Hexagonal TaNbWAs3 from first principles

This crystal was derived from TaNbWN3 (P-6; itself made from TaN by substitution) by replacing N by As.

Structure relaxed by PBE in the program VASP. Relaxed separately: the machine-learned potential PET-MAD-S 1.6.

Computing times, on virtual CPUs of a shared server
Method | k-points | One run
PBE (VASP) | 7×7×11 | 2.9 min on 2 CPUs
r2SCAN (VASP) | 7×7×11 | 5 min on 4 CPUs
PET-MAD-S 1.6 | n/a | under 1 s on 1 CPU
One run is the wall time to compute the 6-atom cell from scratch, at fixed geometry with those k-points, plus any analysis of its bands, orbitals and charges, which differs between methods.

A machine-learned potential finds that this structure, once disturbed, distorts and gains at least 610 meV per atom. The density of states is a broadened average over interpolated bands, and can be 20% or more from the value at the Fermi level itself.

Formation energy (eV/atom): PBE gives 0.246, PET-MAD-S 1.6 gives 0.204
Volume per atom (Å³): PBE gives 19.91, PET-MAD-S 1.6 gives 19.65
Density of states at E_F (states/eV per atom): PBE gives 0.90

It has no band gap in PBE, and the states at the Fermi level are mainly W d and Nb d.

At 0 K, PET-MAD-S 1.6 finds it unstable against strain. In PBE it is unstable against its elements.

The crystal is hexagonal (P-6). Its primitive cell in fractional coordinates:
a, b, c = 6.561, 6.561, 3.205 Å; α, β, γ = 90°, 90°, 120°
As 0.378 0.9919 0
As 0.6139 0.622 0
As 0.0081 0.3861 0
Nb 0.6667 0.3333 0.5
Ta 0 0 0
W 0.3333 0.6667 0.5